TaCrW (Imma)

This crystal was modelled from TaCr2 (Fd-3m) by making a 1 + 1 superlattice of Cr and W (001) planes.

Method
The geometry is from r2SCAN (VASP, 450 eV cutoff) under symmetry constraints. Single-point runs followed with AM05 (VASP). Values from PBEsol (GPAW) and the machine-learned potential MACE-MPA-0 follow a separate relaxation.

Computing times, on virtual CPUs of a shared Intel Xeon server
Method | k-points | One run
r2SCAN (VASP) | 11×11×11 | not given
r2SCAN (GPAW) | 11×11×11 | 7.3 min on 8 CPUs
PBEsol (GPAW) | 11×11×11 | 2.6 min on 8 CPUs
AM05 (VASP) | 11×11×11 | not given
MS2 (VASP) | 11×11×11 | not given
MS-PBEl (VASP) | 11×11×11 | not given
MACE-MPA-0 | n/a | under 1 s on 1 CPU
PBEsol+DMFT (w2dynamics) | 8×8×8 | not given
One run is the wall time to compute the 6-atom cell from scratch, at fixed geometry with those k-points, plus any analysis of its bands, orbitals and charges, which differs between methods. DMFT's k-points and times are for primitive cells, which can have fewer atoms, and one run covers its bands and all the iterations of its loop.

The properties listed below are for a state with no moment on Cr. The density of states is a broadened average over interpolated bands, and can be 20% or more from the value at the Fermi level itself.

Structure
data_TaCrW
_symmetry_space_group_name_H-M 'Imma'
_symmetry_Int_Tables_number 74
_cell_length_a 5.002
_cell_length_b 5.223
_cell_length_c 7.115
_cell_angle_alpha 90
_cell_angle_beta 90
_cell_angle_gamma 90
loop_
_atom_site_label
_atom_site_fract_x
_atom_site_fract_y
_atom_site_fract_z
W1 0 0 0
Cr1 0.25 0.25 0.75
Ta1 0 0.25 0.378

Properties
Property | Method and value
Formation energy (eV/atom) | r2SCAN gives 0.082, MACE-MPA-0 gives −0.049
Volume per atom (Å³) | r2SCAN gives 15.49, PBEsol gives 15.26, MACE-MPA-0 gives 15.50
Bulk modulus (GPa) | MACE-MPA-0 gives 273
Density of states within 0.4 eV of E_F (states/eV per atom) | r2SCAN gives 0.90, PBEsol gives 1.02, AM05 gives 1.02

It has no band gap in r2SCAN, and the states at the Fermi level are mainly Cr d and Ta d. Dynamical mean-field theory (PBEsol+DMFT in w2dynamics; U = 4.5 eV and J = 0.7 eV on Cr d) describes the paramagnet at 600 K. Such results depend on U and J. The paramagnet is a Fermi liquid. It has a mass enhancement of 1.2 and no large unscreened d moment.

Stability
At 0 K, MACE-MPA-0 finds no imaginary vibration in a supercell of 48 atoms. In r2SCAN it is unstable against its elements.